Computed properties of Mg3CdZnS3Se2 (Cm)

This crystal was modelled from Cd4ZnS3Se2 (Cm; itself made from CdS by substitution) by replacing 75% of the Cd by Mg in an ordered pattern.

Method
We optimised the atoms and lattice with plane-wave HSE06 in our DFT code, keeping the symmetry. For comparison we relaxed it with r2SCAN (our DFT code) and the machine-learned potential PET-OMAD-S.

Computing times, on virtual CPUs of a shared AMD EPYC server
Method | k-points | One run
HSE06 (our DFT code) | 6×6×6 | 3.2 min on 8 CPUs
r2SCAN (our DFT code) | 6×6×6 | 3.4 min on 1 CPU
sX-LDA (VASP) | 3×3×3 | not given
PET-OMAD-S | n/a | under 1 s on 1 CPU
One run is the wall time to compute the 10-atom cell from scratch, at fixed geometry with those k-points, plus any analysis of its bands, orbitals and charges, which differs between methods.

The formation energy's elemental references include the S8 molecule.

Structure
The crystal is monoclinic (Cm). Its primitive cell in POSCAR format:
Mg3CdZnS3Se2
1.0
0 -4.0731 0
-6.7778 2.0366 0.003
-1.8447 2.0366 -8.6909
S Zn Se Mg Cd
3 1 2 3 1
Direct
0.7907 0.1535 0.4279
0.6078 0.5575 0.6582
0.205 0.352 0.0581
0.7927 0.3921 0.1934
0.4012 0.9525 0.85
0.9932 0.7329 0.2534
0.0087 0.0096 0.0078
0.6033 0.7963 0.4102
0.1982 0.5895 0.807
0.3991 0.2141 0.5841

Stability
At 0 K, PET-OMAD-S finds no imaginary vibration in a supercell of 80 atoms. Its HSE06 energy of mixing from Cd4ZnS3Se2 and Mg4ZnS3Se2 in the Cm structure is +4 meV/atom.

Properties
Property | Method and value
Band gap (eV) | HSE06 gives 3.15, r2SCAN gives 2.70
Formation energy (eV/atom) | HSE06 gives −1.227, r2SCAN gives −1.277, PET-OMAD-S gives −1.056
Volume per atom (Å³) | HSE06 gives 23.99, r2SCAN gives 23.86, PET-OMAD-S gives 23.55
Bulk modulus (GPa) | PET-OMAD-S gives 56

In HSE06 the gap is direct. Local-orbital LDA in the program CP2K disagrees on the band gap, giving 1.77 eV.